Relaxed structures: Hf6PdGa2

One point defect at a time was put into Hf6PdGa2: Ga vacancy; Ar interstitial. The perfect cell has 27 atoms. Its lattice was held, and the atoms relaxed.

A neutral Ga vacancy in Hf6PdGa2 (P-62m), 27-atom cell, relaxed in r2SCAN:
{"group": "P-6", "cell": {"a": 7.835, "c": 10.045}, "sites": [["Ga", "1e", "2/3", "1/3", 0], ["Ga", "2h", "1/3", "2/3", 0.3508], ["Ga", "2i", "2/3", "1/3", 0.3097], ["Hf", "3j", 0.263, 0.2448, 0], ["Hf", "3k", 0.4093, 0.0203, 0.5], ["Hf", "6l", 0.0288, 0.4212, 0.1587], ["Hf", "6l", 0.2729, 0.2722, 0.3319], ["Pd", "1b", 0, 0, 0.5], ["Pd", "2g", 0, 0, 0.1786]]}

A neutral Ga vacancy in Hf6PdGa2 (P-62m), 27-atom cell, relaxed in PBEsol:
{"group": "P-6", "cell": {"a": 7.786, "c": 9.923}, "sites": [["Ga", "1e", "2/3", "1/3", 0], ["Ga", "2h", "1/3", "2/3", 0.3513], ["Ga", "2i", "2/3", "1/3", 0.3089], ["Hf", "3j", 0.2652, 0.2473, 0], ["Hf", "3k", 0.4086, 0.0208, 0.5], ["Hf", "6l", 0.0304, 0.4212, 0.1581], ["Hf", "6l", 0.2753, 0.2745, 0.3318], ["Pd", "1b", 0, 0, 0.5], ["Pd", "2g", 0, 0, 0.1787]]}

A neutral Ar interstitial in Hf6PdGa2 (P-62m), 27-atom cell, relaxed in r2SCAN:
28
Lattice="7.8352 0 0 -3.9176 6.7855 0 0 0 10.0453" pbc="T T T"
Ar 4.854 1.231 0
Hf -1.278 2.972 0
Hf 2.298 4.045 0
Hf -0.953 6.508 0
Pd 3.892 6.74 0
Hf 1.062 1.787 1.653
Hf 4.928 4.94 1.69
Ga 0.049 4.54 1.804
Hf 1.882 6.709 1.844
Ga 3.799 2.364 2.164
Pd 0.058 0.005 3.393
Hf -1.528 2.711 3.387
Hf -0.779 6.736 3.403
Hf 2.276 4.143 3.479
Hf 5.769 0.011 5.023
Hf 1.08 1.815 5.023
Ga 3.925 2.261 5.023
Ga -0.047 4.512 5.023
Hf 4.961 4.947 5.023
Hf 2.276 4.143 6.567
Hf -0.779 6.736 6.642
Pd 0.058 0.005 6.653
Hf -1.528 2.711 6.658
Ga 3.799 2.364 7.882
Ga 0.049 4.54 8.241
Hf 1.882 6.709 8.201
Hf 1.062 1.787 8.392
Hf 4.928 4.94 8.356

A neutral Ar interstitial in Hf6PdGa2 (P-62m), 27-atom cell, relaxed in PBEsol:
28
Lattice="7.786 0 0 -3.893 6.7429 0 0 0 9.9233" pbc="T T T"
Ar 4.819 1.222 0
Hf -1.274 2.939 0
Hf 2.289 4.017 0
Hf -0.959 6.484 0
Pd 3.87 6.702 0
Hf 1.056 1.791 1.637
Hf 4.903 4.897 1.669
Ga 0.047 4.513 1.774
Hf 1.859 6.667 1.822
Ga 3.776 2.344 2.132
Hf -1.511 2.686 3.341
Pd 0.061 0.005 3.361
Hf 2.268 4.127 3.432
Hf -0.783 6.69 3.359
Hf 5.714 0.016 4.962
Hf 1.085 1.823 4.962
Ga 3.901 2.244 4.962
Ga -0.044 4.486 4.962
Hf 4.942 4.895 4.962
Hf 2.268 4.127 6.491
Pd 0.061 0.005 6.562
Hf -1.511 2.686 6.583
Hf -0.783 6.69 6.565
Ga 3.776 2.344 7.791
Ga 0.047 4.513 8.149
Hf 1.859 6.667 8.102
Hf 1.056 1.791 8.287
Hf 4.903 4.897 8.254
